Relaxed structures: NiAl

One point defect at a time was put into NiAl: Ni vacancy; B interstitial; N interstitial. The perfect cell has 32 atoms. Its lattice was held, and the atoms relaxed.

A neutral Ni vacancy in NiAl (Pm-3m), 32-atom cell, relaxed in r2SCAN:
{"group": "Fm-3m", "cell": {"a": 11.451}, "sites": [["Al", "32f", 0.1228, 0.1228, 0.1228], ["Al", "32f", 0.1258, 0.1258, 0.3742], ["Ni", "4b", 0, 0, 0.5], ["Ni", "8c", 0.25, 0.25, 0.25], ["Ni", "24d", 0, 0.25, 0.25], ["Ni", "24e", 0, 0, 0.253]]}

A neutral B interstitial in NiAl (Pm-3m), 32-atom cell, relaxed in r2SCAN:
{"group": "Fmm2", "cell": {"a": 11.451, "b": 11.451, "c": 11.451}, "sites": [["Al", "8d", 0.1183, 0, 0.0028], ["Al", "8d", 0.1202, 0, 0.2606], ["Al", "8d", 0.1237, 0, 0.7478], ["Al", "8d", 0.1581, 0, 0.5091], ["Al", "16e", 0.1231, 0.2409, 0.7452], ["Al", "16e", 0.1283, 0.2471, 0.0023], ["B", "4a", 0, 0, 0.4281], ["Ni", "8c", 0, 0.112, 0.5998], ["Ni", "8c", 0, 0.1211, 0.8762], ["Ni", "8c", 0, 0.1269, 0.131], ["Ni", "8c", 0, 0.1527, 0.3719], ["Ni", "16e", 0.2402, 0.1254, 0.1326], ["Ni", "16e", 0.2457, 0.1277, 0.8726]]}

A neutral B interstitial in NiAl (Pm-3m), 32-atom cell, relaxed in PBEsol:
{"group": "Fmm2", "cell": {"a": 11.447, "b": 11.447, "c": 11.447}, "sites": [["Al", "8d", 0.1176, 0, 0.0028], ["Al", "8d", 0.1199, 0, 0.262], ["Al", "8d", 0.1234, 0, 0.7473], ["Al", "8d", 0.1603, 0, 0.5086], ["Al", "16e", 0.1227, 0.2406, 0.7447], ["Al", "16e", 0.1283, 0.2475, 0.0021], ["B", "4a", 0, 0, 0.4339], ["Ni", "8c", 0, 0.111, 0.5979], ["Ni", "8c", 0, 0.1214, 0.8761], ["Ni", "8c", 0, 0.1267, 0.1315], ["Ni", "8c", 0, 0.1522, 0.3713], ["Ni", "16e", 0.2392, 0.1253, 0.1332], ["Ni", "16e", 0.245, 0.1281, 0.872]]}

A neutral N interstitial in NiAl (Pm-3m), 32-atom cell, relaxed in r2SCAN:
{"group": "I4/mmm", "cell": {"a": 8.097, "c": 11.451}, "sites": [["Al", "8i", 0, 0.2448, 0], ["Al", "8j", 0, 0.2499, 0.5], ["Al", "16n", 0, 0.257, 0.2534], ["N", "2a", 0, 0, 0], ["Ni", "4e", 0, 0, 0.1601], ["Ni", "4e", 0, 0, 0.3779], ["Ni", "8g", 0, 0.5, 0.1219], ["Ni", "16m", 0.2484, 0.2484, 0.3751]]}

A neutral N interstitial in NiAl (Pm-3m), 32-atom cell, relaxed in PBEsol:
{"group": "I4/mmm", "cell": {"a": 8.094, "c": 11.447}, "sites": [["Al", "8i", 0, 0.2457, 0], ["Al", "8j", 0, 0.2495, 0.5], ["Al", "16n", 0, 0.2569, 0.2535], ["N", "2a", 0, 0, 0], ["Ni", "4e", 0, 0, 0.1597], ["Ni", "4e", 0, 0, 0.3775], ["Ni", "8g", 0, 0.5, 0.1218], ["Ni", "16m", 0.2486, 0.2486, 0.3751]]}
